Pb4CdTeS4 (Immm)

This crystal was derived from Pb4SnSe5 (Immm) by replacing Sn by Cd, then replacing Se by Te, then replacing 80% of the Te by S in an ordered pattern.

Structure relaxed by HSE06 in the program VASP. Also run on that structure: LMBJ (VASP). Relaxed separately: r2SCAN (VASP) and the machine-learned potential MACE-MPA-0.

Computing times, on virtual CPUs of a shared Intel Xeon server
Method | k-points | One run
HSE06 (VASP) | 3×3×3 | 4.3 min on 16 CPUs
r2SCAN (VASP) | 6×6×6 | 3.3 min on 4 CPUs
LMBJ (VASP) | 6×6×6 | 36 min on 2 CPUs
r2SCANh (VASP) | 3×3×3 | 2.4 min on 16 CPUs
MACE-MPA-0 | n/a | under 1 s on 1 CPU
One run is the wall time to compute the 10-atom cell from scratch, at fixed geometry with those k-points, plus any analysis of its bands, orbitals and charges, which differs between methods. Semilocal runs correct the energies, forces and stresses of HSE06 (VASP) for a coarse k-mesh, and a single run's time leaves them out.

A machine-learned potential finds that this structure, once disturbed, distorts and gains at least 15 meV per atom. Spin-orbit coupling is left out of the properties listed below, though the crystal holds Pb and Te. The formation energy's elemental references include the S8 molecule. LMBJ is a local form of the modified Becke-Johnson model potential for band gaps. The HSE06 k-mesh is coarse, which can put its gap about 0.1 eV off.

Band gap (eV): HSE06 gives 0.80, r2SCAN gives 0.57, LMBJ gives 1.00
Formation energy (eV/atom): HSE06 gives −0.493, r2SCAN gives −0.597, MACE-MPA-0 gives −0.469
Volume per atom (Å³): HSE06 gives 26.73, r2SCAN gives 26.86, MACE-MPA-0 gives 27.53
Harmonic-mean hole mass (m_e): r2SCAN gives 0.20, LMBJ gives 0.24

In HSE06 the gap is indirect; the valence edge is mainly S p, Te p and Pb s. PBEsol in the program VASP disagrees on the band gap, giving 0.16 eV.

At 0 K, MACE-MPA-0 finds it unstable, with imaginary vibration at the zone centre (down to 46i cm⁻¹).

The crystal is orthorhombic, Immm (No. 71), with a = 4.246 Å, b = 5.957 Å, c = 21.136 Å. Its sites are Te 2d (0, 1/2, 0); S 4j (1/2, 0, 0.0918), 4j (0, 1/2, 0.2073); Cd 2a (0, 0, 0); Pb 4i (0, 0, 0.1948), 4i (0, 0, 0.3906). Cd has 4 S at 2.88 and 2 Te at 2.98 Å.